Relaxed structures: InGaAs2

One point defect at a time was put into InGaAs2: Ga vacancy; Ga-on-As antisite; Ga interstitial. The perfect cell has 32 atoms. Its lattice was held, and the atoms relaxed.

A neutral Ga vacancy in InGaAs2 (P-4m2), 32-atom cell, relaxed in PBEsol (GPAW):
{"group": "I-42m", "cell": {"a": 11.752, "c": 11.808}, "sites": [["As", "8i", 0.1127, 0.1127, 0.9044], ["As", "8i", 0.1243, 0.1243, 0.3799], ["As", "16j", 0.1256, 0.3731, 0.617], ["Ga", "2b", 0, 0, 0.5], ["Ga", "4c", 0, 0.5, 0], ["Ga", "8i", 0.2477, 0.2477, 0.9942], ["In", "16j", 0.0065, 0.2444, 0.7577]]}

A neutral Ga-on-As antisite in InGaAs2 (P-4m2), 32-atom cell, relaxed in PBEsol (GPAW):
{"group": "Fmm2", "cell": {"a": 16.62, "b": 16.62, "c": 11.808}, "sites": [["As", "4a", 0, 0, 0.5068], ["As", "8b", 0.25, 0.25, 0.0105], ["As", "8c", 0, 0.2496, 0.0091], ["As", "8d", 0.2421, 0, 0.0068], ["As", "16e", 0.1249, 0.1258, 0.7372], ["As", "16e", 0.1255, 0.1267, 0.2444], ["Ga", "4a", 0, 0, 0.025], ["Ga", "8c", 0, 0.1252, 0.6213], ["Ga", "8c", 0, 0.126, 0.1272], ["Ga", "16e", 0.248, 0.1245, 0.1249], ["In", "8d", 0.1146, 0, 0.8671], ["In", "8d", 0.1283, 0, 0.3753], ["In", "16e", 0.1255, 0.2481, 0.8768]]}

A neutral Ga interstitial in InGaAs2 (P-4m2), 32-atom cell, relaxed in PBEsol (GPAW):
{"group": "I-42m", "cell": {"a": 11.752, "c": 11.808}, "sites": [["As", "8i", 0.1241, 0.1241, 0.6338], ["As", "8i", 0.13, 0.13, 0.1367], ["As", "16j", 0.1232, 0.3742, 0.3654], ["Ga", "2a", 0, 0, 0], ["Ga", "4d", 0, 0.5, 0.25], ["Ga", "4e", 0, 0, 0.2523], ["Ga", "8i", 0.2453, 0.2453, 0.7539], ["In", "8f", 0, 0.2578, 0], ["In", "8g", 0, 0.249, 0.5]]}
